Relaxed structures: La2Pd3AuSb4

One point defect at a time was put into La2Pd3AuSb4: Sb vacancy (site 1 of 3); Sb vacancy (site 2 of 3); Au-on-La antisite. The perfect cell has 30 atoms. Its lattice was held, and the atoms relaxed.

La2Pd3AuSb4 (P-4m2), relaxed in r2SCAN:
{"group": "P-4m2", "cell": {"a": 4.714, "c": 10.534}, "sites": [["Au", "1b", 0.5, 0.5, 0], ["La", "2g", 0, 0.5, 0.755], ["Pd", "1a", 0, 0, 0], ["Pd", "2g", 0, 0.5, 0.3792], ["Sb", "1c", 0.5, 0.5, 0.5], ["Sb", "1d", 0, 0, 0.5], ["Sb", "2g", 0, 0.5, 0.133]]}

La2Pd3AuSb4 (P-4m2), relaxed in PBEsol:
{"group": "P-4m2", "cell": {"a": 4.651, "c": 10.502}, "sites": [["Au", "1b", 0.5, 0.5, 0], ["La", "2g", 0, 0.5, 0.7544], ["Pd", "1a", 0, 0, 0], ["Pd", "2g", 0, 0.5, 0.3772], ["Sb", "1c", 0.5, 0.5, 0.5], ["Sb", "1d", 0, 0, 0.5], ["Sb", "2g", 0, 0.5, 0.1329]]}

A neutral Sb vacancy (site 1 of 3) in La2Pd3AuSb4 (P-4m2), 30-atom cell, relaxed in r2SCAN:
{"group": "C222", "cell": {"a": 6.666, "b": 19.999, "c": 10.534}, "sites": [["Au", "2b", 0, 0.5, 0], ["Au", "4g", 0, 0.1674, 0], ["La", "4k", 0.25, 0.25, 0.7491], ["La", "8l", 0.2487, 0.0838, 0.247], ["Pd", "2a", 0, 0, 0], ["Pd", "4g", 0, 0.333, 0], ["Pd", "4k", 0.25, 0.25, 0.3878], ["Pd", "8l", 0.2481, 0.0803, 0.6202], ["Sb", "2d", 0, 0, 0.5], ["Sb", "4h", 0, 0.1646, 0.5], ["Sb", "4h", 0, 0.3407, 0.5], ["Sb", "4k", 0.25, 0.25, 0.138], ["Sb", "8l", 0.2487, 0.4172, 0.8648]]}

A neutral Sb vacancy (site 1 of 3) in La2Pd3AuSb4 (P-4m2), 30-atom cell, relaxed in PBEsol:
{"group": "C222", "cell": {"a": 6.577, "b": 19.732, "c": 10.502}, "sites": [["Au", "2b", 0, 0.5, 0], ["Au", "4g", 0, 0.1666, 0], ["La", "4k", 0.25, 0.25, 0.7493], ["La", "8l", 0.2489, 0.0838, 0.2477], ["Pd", "2a", 0, 0, 0], ["Pd", "4g", 0, 0.3336, 0], ["Pd", "4k", 0.25, 0.25, 0.3845], ["Pd", "8l", 0.2478, 0.4206, 0.6201], ["Sb", "2d", 0, 0, 0.5], ["Sb", "4h", 0, 0.1643, 0.5], ["Sb", "4h", 0, 0.3395, 0.5], ["Sb", "4k", 0.25, 0.25, 0.1366], ["Sb", "8l", 0.2487, 0.4174, 0.8638]]}

A neutral Sb vacancy (site 2 of 3) in La2Pd3AuSb4 (P-4m2), 30-atom cell, relaxed in r2SCAN:
{"group": "C222", "cell": {"a": 6.666, "b": 19.999, "c": 10.534}, "sites": [["Au", "2b", 0, 0.5, 0], ["Au", "4g", 0, 0.1673, 0], ["La", "4k", 0.25, 0.25, 0.7506], ["La", "8l", 0.2465, 0.4157, 0.2468], ["Pd", "2a", 0, 0, 0], ["Pd", "4g", 0, 0.3334, 0], ["Pd", "4k", 0.25, 0.25, 0.3876], ["Pd", "8l", 0.2479, 0.4194, 0.6203], ["Sb", "2c", 0, 0.5, 0.5], ["Sb", "4h", 0, 0.1594, 0.5], ["Sb", "4h", 0, 0.3354, 0.5], ["Sb", "4k", 0.25, 0.25, 0.1377], ["Sb", "8l", 0.2482, 0.0827, 0.8647]]}

A neutral Sb vacancy (site 2 of 3) in La2Pd3AuSb4 (P-4m2), 30-atom cell, relaxed in PBEsol:
{"group": "C222", "cell": {"a": 6.577, "b": 19.732, "c": 10.502}, "sites": [["Au", "2b", 0, 0.5, 0], ["Au", "4g", 0, 0.1667, 0], ["La", "4k", 0.25, 0.25, 0.7506], ["La", "8l", 0.2473, 0.4159, 0.2473], ["Pd", "2a", 0, 0, 0], ["Pd", "4g", 0, 0.3338, 0], ["Pd", "4k", 0.25, 0.25, 0.3845], ["Pd", "8l", 0.2481, 0.0797, 0.6203], ["Sb", "2c", 0, 0.5, 0.5], ["Sb", "4h", 0, 0.1605, 0.5], ["Sb", "4h", 0, 0.3357, 0.5], ["Sb", "4k", 0.25, 0.25, 0.1366], ["Sb", "8l", 0.2486, 0.0827, 0.8639]]}

A neutral Au-on-La antisite in La2Pd3AuSb4 (P-4m2), 30-atom cell, relaxed in r2SCAN:
30
Lattice="4.7138 4.7138 0 -4.7138 9.4275 0 0 0 10.5343" pbc="T T T"
Pd 0.046 4.857 0.06
Pd 0 9.428 0.06
Pd -0.046 13.998 0.06
Au -2.357 7.071 0.186
Au 0 2.357 1.331
Sb 2.357 4.714 1.527
Sb 2.388 9.363 1.464
Sb -2.388 9.492 1.464
La 0.005 7.042 2.701
La -0.005 11.813 2.701
Pd 2.357 4.714 4.097
Pd -2.28 9.369 4.054
Pd 2.28 9.486 4.054
Sb -0.025 4.704 5.242
Sb -4.689 9.438 5.242
Sb 2.357 7.088 5.258
Sb -2.357 11.767 5.258
Sb -2.357 7.071 5.376
Sb 0 9.428 5.396
Pd 0 2.357 6.508
Pd 0.029 7.024 6.579
Pd -0.029 11.831 6.579
La 2.357 4.714 7.942
La -2.315 4.667 7.985
La -2.399 9.474 7.985
Sb 0 2.357 9.085
Sb -0.096 7.129 9.148
Sb 0.096 11.726 9.148
Au 2.213 6.989 10.494
Au -2.213 11.866 10.494

A neutral Au-on-La antisite in La2Pd3AuSb4 (P-4m2), 30-atom cell, relaxed in PBEsol:
30
Lattice="4.6509 4.6509 0 -4.6509 9.3017 0 0 0 10.5018" pbc="T T T"
Pd 0.051 4.782 0.034
Pd -0.051 13.821 0.034
Pd 0 9.302 0.072
Au -2.325 6.976 0.201
Au 0 2.325 1.364
Sb -2.276 4.566 1.455
Sb 2.325 4.651 1.521
Sb -2.375 9.387 1.455
La 0 6.957 2.695
La 0 11.647 2.695
Pd -2.246 9.244 4.017
Pd 2.246 9.36 4.017
Pd 2.325 4.651 4.064
Sb -0.027 4.638 5.228
Sb 2.327 6.994 5.246
Sb -4.624 9.315 5.228
Sb -2.327 11.61 5.246
Sb -2.325 6.976 5.356
Sb 0 9.302 5.383
Pd 0 2.325 6.526
Pd 0.027 6.929 6.575
Pd -0.027 11.675 6.575
La 2.325 4.651 7.916
La -2.286 4.605 7.955
La -2.365 9.348 7.955
Sb 0 2.325 9.08
Sb -0.11 7.04 9.117
Sb 0.11 11.564 9.117
Au 2.182 6.892 10.45
Au -2.182 11.711 10.45
